Relaxed structures: MnPS3

In a sheet of MnPS3, every S atom was replaced by O, Se or Te. Each began in the structure of MnPS3, and the atoms and the in-plane lattice relaxed within its symmetry.

A sheet of MnPS3, spin-polarized, not the ground state, relaxed in PBE:
10
Lattice="6.0865 -0.0002 0 -3.0431 5.2712 0 0 0 16.2779" pbc="T T F"
S 4.103 0 6.517
S 0.992 1.718 6.517
S -2.051 3.553 6.517
P 0 0 7.034
Mn 3.043 1.757 8.139
Mn 0 3.514 8.139
P 0 0 9.244
S 1.983 0 9.76
S -0.992 1.718 9.76
S 2.052 3.553 9.76

A sheet of MnPS3, spin-polarized, not the ground state, relaxed in r2SCAN:
10
Lattice="6.0814 -0.0002 0 -3.0405 5.2668 0 0 0 16.2779" pbc="T T F"
S 4.116 0 6.52
S 0.983 1.702 6.52
S -2.058 3.565 6.52
P 0 0 7.041
Mn 3.041 1.755 8.139
Mn 0 3.511 8.139
P 0 0 9.237
S 1.965 0 9.758
S -0.982 1.702 9.758
S 2.058 3.565 9.758

A sheet of MnPO3, spin-polarized, not the ground state, relaxed in PBE:
10
Lattice="5.1776 -0.0002 0 -2.5886 4.484 0 0 0 15.7035" pbc="T T F"
O 3.645 0 6.504
O 0.766 1.327 6.504
O -1.823 3.157 6.504
P 0 0 6.814
Mn 2.589 1.495 7.852
Mn 0 2.989 7.852
P 0 0 8.89
O 1.532 0 9.2
O -0.766 1.327 9.2
O 1.823 3.157 9.2

A sheet of MnPSe3, spin-polarized, not the ground state, relaxed in PBE:
10
Lattice="6.4007 -0.0002 0 -3.2002 5.5433 0 0 0 16.4541" pbc="T T F"
Se 4.258 0 6.523
Se 1.071 1.855 6.523
Se -2.129 3.688 6.523
P 0 0 7.108
Mn 3.2 1.848 8.227
Mn 0 3.695 8.227
P 0 0 9.347
Se 2.142 0 9.931
Se -1.071 1.855 9.931
Se 2.129 3.688 9.931

A sheet of MnPTe3, spin-polarized, relaxed in PBE:
10
Lattice="6.8236 -0.0002 0 -3.4116 5.9095 0 0 0 16.7517" pbc="T T F"
Te 4.39 0 6.61
Te 1.217 2.108 6.61
Te -2.195 3.802 6.61
P 0 0 7.247
Mn 3.412 1.97 8.376
Mn 0 3.94 8.376
P 0 0 9.505
Te 2.434 0 10.142
Te -1.217 2.108 10.142
Te 2.195 3.802 10.142

A sheet of MnPTe3, spin-polarized, relaxed in r2SCAN:
10
Lattice="6.9278 -0.0002 0 -3.4637 5.9997 0 0 0 16.7517" pbc="T T F"
Te 4.576 0 6.564
Te 1.176 2.037 6.564
Te -2.288 3.963 6.564
P 0 0 7.251
Mn 3.464 2 8.376
Mn 0 4 8.376
P 0 0 9.501
Te 2.352 0 10.187
Te -1.176 2.037 10.187
Te 2.288 3.963 10.187

A sheet of MnPSe3, held on the lattice of MnPS3, spin-polarized, relaxed in PBE:
10
Lattice="6.0877 -0.0002 0 -3.0436 5.2722 0 0 0 16.2779" pbc="T T F"
Se 3.961 0 6.4
Se 1.063 1.842 6.4
Se -1.98 3.43 6.4
P 0 0 7.01
Mn 3.044 1.757 8.139
Mn 0 3.515 8.139
P 0 0 9.268
Se 2.127 0 9.877
Se -1.063 1.842 9.877
Se 1.981 3.43 9.877
